Computed properties of BaTl2MoWO8 (R3m)

BaTl2MoWO8 was derived from BaTl2Mo2O8 (R-3m) by replacing 50% of the Mo by W in an ordered pattern.

HSE06: hybrid DFT (VASP), gave the structure
r2SCAN: meta-GGA DFT (VASP), relaxed for itself
PBEsol+U: plane-wave DFT (VASP; U = 3.5 eV on Mo d), at the HSE06 geometry

Computing times, on virtual CPUs of a shared Intel Xeon server
Method | k-points | One run
HSE06 (VASP) | 3×3×3 | 26 min on 16 CPUs
r2SCAN (VASP) | 5×5×5 | 4.3 min on 6 CPUs
PBEsol+U (VASP) | 5×5×5 | 9.6 min on 1 CPU
DD-RSH-CAM (VASP) | 3×3×3 | 23 min on 16 CPUs
One run is the wall time to compute the 13-atom cell from scratch, at fixed geometry with those k-points, plus any analysis of its bands, orbitals and charges, which differs between methods. One run of DD-RSH-CAM (VASP) leaves out the run for its permittivity. Semilocal runs correct the energies, forces and stresses of HSE06 (VASP) for a coarse k-mesh, and a single run's time leaves them out.

A machine-learned potential finds that this structure, once disturbed, distorts and gains at least 8 meV per atom. Spin-orbit coupling is left out of the properties listed below, though the crystal holds Tl and W. The HSE06 k-mesh is coarse, which can put its gap about 0.05 eV off.

The crystal is trigonal (R3m). Its primitive cell in extended XYZ format, in Å:
13
Lattice="3.0941 5.3591 0 -3.0941 5.3591 0 0 -3.5727 7.3454" pbc="T T T"
O 0 0 7.035
O 0 7.145 0.293
O 1.451 2.735 5.339
O -1.469 4.421 2.011
O 0 5.248 5.339
O 0 1.876 2.011
O -1.451 2.735 5.339
O 1.469 4.421 2.011
W 0 3.573 1.457
Mo 0 3.573 5.892
Ba 0 7.145 7.34
Tl 0 0 4.293
Tl 0 7.145 3.058

Ba has 6 O at 2.75 to 2.76 Å; Mo has 4 O at 1.75 to 1.76 Å; W has 4 O at 1.77 to 1.78 Å.

Property | HSE06 | r2SCAN | PBEsol+U
Band gap (eV) | 5.08 | 4.03 | 3.96
Formation energy (eV/atom) | −2.065 | −2.230 | n/a
Volume per atom (Å³) | 18.74 | 18.10 | n/a
Harmonic-mean electron mass (m_e) | n/a | 1.718 | n/a
Harmonic-mean hole mass (m_e) | n/a | 1.17 | n/a

At 0 K, the machine-learned potential SevenNet-0 finds it unstable, with imaginary vibration at the zone centre (down to 39i cm⁻¹).